Crystal record: BaPb3V2O8 (Amm2)

This crystal was built from Ba2VO4 (I4/mmm) by replacing 75% of the Ba by Pb in an ordered pattern.

Method
Our DFT code relaxed the cell in r2SCAN, with our DFT code's soft PAW datasets, plane waves to 500 eV, Gaussian smearing of 0.1 eV. That geometry also served for the hybrid HSE06 (our DFT code).

Computing times, on virtual CPUs of a shared AMD EPYC server
Method | k-points | One run
r2SCAN (our DFT code) | 6×6×6 | 3.6 min on 2 CPUs
r2SCAN (VASP) | 6×6×6 | not given
HSE06 (our DFT code) | 6×6×6 | 2 min on 12 CPUs
One run is the wall time to compute the 14-atom cell from scratch, at fixed geometry with those k-points, plus any analysis of its bands, orbitals and charges, which differs between methods.

A machine-learned potential finds that this structure, once disturbed, distorts and gains at least 29 meV per atom. Spin-orbit coupling is left out of the properties listed below, though the crystal holds Pb. Bulk BaPb3V2O8 was computed with parallel spins. At its relaxed geometry under PBEsol, one antiparallel start ends within 15 meV per magnetic atom, so the true order is left open. That test may not hold for r2SCAN, which finds much larger moments.

Structure
{"space_group": "Amm2 (No. 38)", "abc_angstrom": [5.511, 5.487, 13.127], "angles": [90, 90, 90], "sites": [["O", "8f", 0.2511, 0.2447, 0.4944], ["O", "2a", 0, 0, 0.1405], ["O", "2b", 0.5, 0, 0.6454], ["O", "2b", 0.5, 0, 0.3399], ["O", "2a", 0, 0, 0.8547], ["V", "2a", 0, 0, 0.9988], ["V", "2b", 0.5, 0, 0.5001], ["Pb", "2a", 0, 0, 0.3651], ["Pb", "2b", 0.5, 0, 0.866], ["Pb", "2b", 0.5, 0, 0.1593], ["Ba", "2a", 0, 0, 0.6527]]}

Properties
Property | r2SCAN | HSE06
Band gap (eV) | 0.10 | 1.92
Formation energy (eV/atom) | −2.077 | n/a
Spin moment per atom (μB) | 0.14 | 0.14
Volume per atom (Å³) | 14.18 | n/a

The r2SCAN gap is so narrow that the bands may be crossed or inverted. In VASP, r2SCAN gives a band gap of 0.00 eV. PBEsol+DMFT in the program w2dynamics has no result, as its self-consistent loop didn't settle.

Stability
At 0 K, the machine-learned potential MACE-MPA-0 finds it unstable, with imaginary vibration at the zone centre (down to 98i cm⁻¹).